Crystal record: TaCuAg (P4/nmm)

This crystal was built from TaAuAg (P4/nmm) by replacing Au by Cu.

PBEsol: plane-wave DFT (our DFT code), gave the structure
PET-OMat-S: machine-learned potential, relaxed for itself

Computing times, on virtual CPUs of a shared AMD EPYC server
Method | k-points | One run
PBEsol (our DFT code) | 14×14×3 | 21 s on 1 CPU
r2SCAN (our DFT code) | 14×14×3 | 50 s on 1 CPU
r2SCAN-L (VASP) | 14×14×3 | not given
HSE06 (our DFT code) | 11×11×3 | 55 s on 4 CPUs
HSE12 (our DFT code) | 11×11×3 | 52 s on 4 CPUs
PET-OMat-S | n/a | under 1 s on 1 CPU
One run is the wall time to compute the 6-atom cell from scratch, at fixed geometry with those k-points, plus any analysis of its bands, orbitals and charges, which differs between methods.

The plasma energy is the unscreened one, from the bands' slopes on the Fermi surface, which was sampled on a fine grid of its own, and not on the k-mesh. It is not the plasmon's energy, which is shifted by transitions between bands. Among metals that have been measured, Drude fits to optical data mostly come within 10% of such values for simple and noble metals. They are up to about 40% lower for transition metals and their compounds, and lower still for strongly correlated ones. The mean over directions is a root mean square. Spin-orbit coupling can matter with Ta: in tests on metals with 5d elements, it lowered the plasma energy by 5% typically and 17% at most. The resistivity is only the part that phonons cause in a perfect, ordered crystal, by the Boltzmann equation with harmonic phonons and no thermal expansion. In tests, half of 74 compounds measured 1.1 to 2 times r2SCAN's value, or 1.2 to 2.1 times PBEsol's, in part from their defects. A quarter measured more, carbides often several times as much, and a few about a third less than was computed. Spin-orbit coupling is left out, and can matter with Ta: in tests with Ta, W, Re, Ir and Pt, leaving it out put the resistivity 4 to 36% low. The mean over directions is the inverse of the mean conductivity, and is near a polycrystal's value.

{"space_group": "P4/nmm (No. 129, origin choice 1)", "abc_angstrom": [2.779, 2.779, 11.896], "angles": [90, 90, 90], "sites": [["Ag", "2c", 0.5, 0, 0.4106], ["Ta", "2c", 0.5, 0, 0.0954], ["Cu", "2c", 0, 0.5, 0.2554]]}

Property | Method and value
Formation energy (eV/atom) | PBEsol gives 0.067, PET-OMat-S gives 0.069
Volume per atom (Å³) | PBEsol gives 15.31, PET-OMat-S gives 15.99
Resistivity from phonons at 300 K (mean over directions), in μΩ cm | PBEsol gives 16.4
Drude plasma energy (mean over directions), in eV | PBEsol gives 5.45

It has no band gap in PBEsol. It has none in HSE06 or HSE12 either. The force field EAM has no result, as it relaxes the crystal to another structure.

At 0 K, PBEsol finds almost no stiffness against one strain. In PBEsol it is unstable against its elements.